AgCoAlF6 (P321)

The starting structure is that of LiMnGaF6 (P321), with Mn replaced by Co, Li replaced by Ag, and Ga replaced by Al.

VASP relaxed the atoms and the lattice in PBE+U, with PBE PAW potentials (F, Al, Co, Ag), a 520 eV cutoff, Gaussian smearing of 0.05 eV, U = 3.32 eV on Co d and 3×3×5 k-points along the computed cell's own vectors. r2SCAN was run once at that geometry, with no U, from the same starting spins. The spins are collinear and spin–orbit coupling is left out, so no moment has an orbital part. An atom's moment is the part within a sphere round it, so the atoms' moments needn't add up to the cell's. In a test, such moments on V to Ni lay typically 0.2 to 0.4 μB from measured ordered moments. In a test, a search of spin orders like the one below ended with antiparallel spins for three in four known antiferromagnets, and with parallel ones for seven in eight ferromagnets.

Computing times, on virtual CPUs of a shared Intel Xeon server
Method | k-points | Work | Runs | Total CPU time
PBE+U (VASP) | 3×3×5 | 1 cell of 27 atoms, relaxed | 3 | 2.6 h
r2SCAN (VASP) | 3×3×5 | 1 cell of 27 atoms, fixed geometry | 1 | 1.8 h
A total includes any relaxation, mostly from another method's geometry, and further runs for band edges, spin states, other properties or references, whose cells and meshes can differ.

The PBE+U formation energy is against the pure elements, each relaxed by the same method but with no U on Co. It includes the fitted corrections of Wang et al. (2021) that the Materials Project uses: −0.462 eV for each F and −1.638 eV for each Co. In a test on known compounds, such values lay typically 0.05 eV per atom from measured enthalpies, and over 0.18 in one case of ten. It doesn't show whether the crystal is stable against other compounds.

Net spin moment of the 27-atom cell: PBE+U gives 9.00 μB, r2SCAN gives 9.00 μB
Formation energy: PBE+U gives −2.715 eV/atom
Volume: PBE+U gives 12.79 Å³ per atom

In PBE+U the state given has parallel spins, and a gap at the computed k-points. Its spins started with sizes of 4 μB on Co. The crystal was first relaxed from a start with parallel spins, and one other pattern of signs was then tried at that geometry. The first state is the one given. The other had antiparallel spins that don't cancel, with a net moment of 3.00 μB for this cell, and lay within 1 meV per atom of Co of it, above or below. So small a difference leaves the true order open. The relaxation kept the symmetry of the atoms and their starting spins. Any distortions of under 0.02 Å were then averaged out.

The crystal is trigonal, P321 (No. 150), with a = 9.049 Å, c = 4.868 Å. These and the sites are of the conventional cell, and the computed one has 27 atoms.

Element | Site | Position | Spin moment in PBE+U (μB) | Spin moment in r2SCAN (μB)
F | 6g | 0.1929, 0.1254, 0.2097 | 0.02 | 0.03
F | 6g | 0.5790, 0.1441, 0.2617 | 0.02 | 0.03
F | 6g | 0.2750, 0.4807, 0.2790 | 0.02 | 0.02
Al | 1a | 0, 0, 0 | 0.00 | 0.00
Al | 2d | 2/3, 1/3, 0.4939 | 0.01 | 0.01
Co | 3e | 0, 0.6405, 0 | 2.81 | 2.79
Ag | 3f | 0, 0.3011, 1/2 | 0.01 | 0.01